Crystal record: Ti2Sn3S2Se8 (P3m1)

Ti2Sn3S2Se8 was built from Zr2Sn3S2Se8 (P3m1; itself made from SnSe2 by substitution) by replacing Zr by Ti.

The geometry is from r2SCAN+D3(BJ) (VASP, 500 eV cutoff) under symmetry constraints. Values from rev-vdW-DF2 (VASP) and the machine-learned potential SevenNet-l3i5+D3(BJ) follow a separate relaxation.

Computing times, on virtual CPUs of a shared Intel Xeon server
Method | k-points | One run
r2SCAN+D3(BJ) (VASP) | 7×7×1 | not given
r2SCAN+D3(BJ) (GPAW) | 7×7×1 | 11 min on 8 CPUs
rev-vdW-DF2 (VASP) | 7×7×1 | not given
r2SCAN-L (VASP) | 7×7×1 | not given
SevenNet-l3i5+D3(BJ) | n/a | under 1 s on 1 CPU
One run is the wall time to compute the 15-atom cell from scratch, at fixed geometry with those k-points, plus any analysis of its bands, orbitals and charges, which differs between methods.

The formation energy's elemental references include the S8 molecule.

The crystal is trigonal (P3m1). Its primitive cell in fractional coordinates:
a, b, c = 3.698, 3.698, 30.439 Å; α, β, γ = 90°, 90°, 120°
S 0.3333 0.6667 0.0499
S 0.3333 0.6667 0.4438
Se 0.6667 0.3333 0.1469
Se 0.6667 0.3333 0.3431
Se 0.3333 0.6667 0.2424
Se 0.6667 0.3333 0.5445
Se 0.6667 0.3333 0.7539
Se 0.3333 0.6667 0.6506
Se 0.6667 0.3333 0.9602
Se 0.3333 0.6667 0.8601
Ti 0 0 0.0095
Ti 0 0 0.1946
Sn 0 0 0.396
Sn 0 0 0.5975
Sn 0 0 0.807

Property | r2SCAN+D3(BJ) | rev-vdW-DF2 | SevenNet-l3i5+D3(BJ)
Band gap (eV) | 0.25 | 0.00 | n/a
Formation energy (eV/atom) | −0.791 | −0.669 | −0.684
Volume per atom (Å³) | 24.03 | 23.99 | 23.35

The hybrid HSE06+D3 in the program VASP has no result, as it failed a test of convergence.